Zn5NiO6 (C2/m)

Zn5NiO6 was derived from Mg5NiO6 (C2/m) by replacing Mg by Zn.

Our DFT code relaxed the cell in r2SCAN, with our DFT code's soft PAW datasets, plane waves to 500 eV, Gaussian smearing of 0.1 eV. That geometry also served for G0W0@HSE06 (VASP). A copy was also relaxed with PBEsol (our DFT code).

Computing times, on virtual CPUs of a shared AMD EPYC server
Method | k-points | One run
r2SCAN (our DFT code) | 7×7×7 | 3.7 min on 1 CPU
PBEsol (our DFT code) | 7×7×7 | 2.1 min on 1 CPU
r2SCAN+rVV10 (our DFT code) | 7×7×7 | 92 s on 1 CPU
HISS (our DFT code) | 3×3×3 | 90 s on 1 CPU
HSE06 (our DFT code) | 3×3×3 | 87 s on 1 CPU
G0W0@HSE06 (VASP) | 2×2×2 | not given
evGW0@r2SCAN (VASP) | 2×2×2 | not given
PBEsol+DMFT (w2dynamics) | 8×8×6 | not given
One run is the wall time to compute the 12-atom cell from scratch, at fixed geometry with those k-points, plus any analysis of its bands, orbitals and charges, which differs between methods. Semilocal runs correct the energies, forces and stresses of HISS (our DFT code) and HSE06 (our DFT code) for a coarse k-mesh, and a single run's time leaves them out. DMFT's k-points and times are for primitive cells, which can have fewer atoms, and one run covers its bands and all the iterations of its loop.

The G0W0@HSE06 gap is rough, as its basis and k-mesh aren't fully converged. Bulk Zn5NiO6 was computed with parallel spins. At its relaxed geometry under PBEsol, the lower of two antiparallel starts ends within 15 meV per magnetic atom, so the true order is left open.

data_Zn5NiO6
_symmetry_space_group_name_H-M 'C2/m'
_symmetry_Int_Tables_number 12
_cell_length_a 5.208
_cell_length_b 9.018
_cell_length_c 5.208
_cell_angle_alpha 90
_cell_angle_beta 109.48
_cell_angle_gamma 90
loop_
_atom_site_label
_atom_site_fract_x
_atom_site_fract_y
_atom_site_fract_z
O1 0.252 0 0.7466
O2 0.2523 0.1651 0.2504
Zn1 0 0 0
Zn2 0 0.3342 0
Zn3 0 0.1667 0.5
Ni1 0 0.5 0.5

At 0 K, r2SCAN finds no imaginary vibration at the zone centre.

Band gap (eV): r2SCAN gives 1.38, G0W0@HSE06 gives 3.14, PBEsol gives 0.37
Formation energy (eV/atom): r2SCAN gives −1.463, PBEsol gives −1.222
Spin moment per atom (μB): r2SCAN gives 0.17, PBEsol gives 0.17
Volume per atom (Å³): r2SCAN gives 9.61, PBEsol gives 9.56
Bulk modulus (GPa): PBEsol gives 192

In r2SCAN the valence edge is mainly O p and Ni d; the conduction edge is mainly Zn s and O s. The self-consistent evGW0@r2SCAN in the program VASP gives a band gap of 2.67 eV. Dynamical mean-field theory (PBEsol+DMFT in w2dynamics; U = 8.9 eV and J = 0.93 eV on Ni d; a static U of 8 eV on O p) describes the paramagnet at 600 K. Such results depend on U and J, and a gap is typically 0.6 eV off. The paramagnet is an insulator, whose gap is set by a wide band with few states. It has a gap of about 2.9 eV and unscreened d moments of up to 1.9 μB.